GaAlBAs3 (P3m1)

GaAlBAs3 was derived from InAlBN3 (P3m1; itself made from AlN by substitution) by replacing In by Ga, then replacing N by As.

VASP relaxed the cell in PBE, with PBE PAW potentials (B, Al, Ga_d, As), a 520 eV cutoff, Gaussian smearing of 0.02 eV. A copy was also relaxed with the machine-learned potential PET-MAD-S 1.6.

Computing times, on virtual CPUs of a shared server
Method | k-points | One run
PBE (VASP) | 8×8×2 | 4.9 min on 1 CPU
PET-MAD-S 1.6 | n/a | under 1 s on 1 CPU
One run is the wall time to compute the 12-atom cell from scratch, at fixed geometry with those k-points, plus any analysis of its bands, orbitals and charges, which differs between methods.

The crystal is trigonal (P3m1). Its primitive cell in fractional coordinates:
a, b, c = 3.829, 3.829, 19.24 Å; α, β, γ = 90°, 90°, 120°
B 0.6667 0.3333 0.3374
B 0 0 0.8366
As 0 0 0.303
As 0.6667 0.3333 0.1238
As 0 0 0.6242
As 0.6667 0.3333 0.4467
As 0 0 0.9463
As 0.6667 0.3333 0.8028
Al 0 0 0.1732
Al 0.6667 0.3333 0.9959
Ga 0 0 0.4964
Ga 0.6667 0.3333 0.6736

Al has 4 As at 2.41 to 2.50 Å; Ga has 4 As at 2.41 to 2.49 Å; B has 4 As at 2.10 to 2.31 Å.

Method | Formation energy (eV/atom) | Volume per atom (Å³) | Bulk modulus (GPa)
PBE | −0.077 | 20.36 | n/a
PET-MAD-S 1.6 | −0.186 | 19.76 | 81

It has no band gap in PBE.

At 0 K, PET-MAD-S 1.6 finds no imaginary vibration in a supercell of 48 atoms.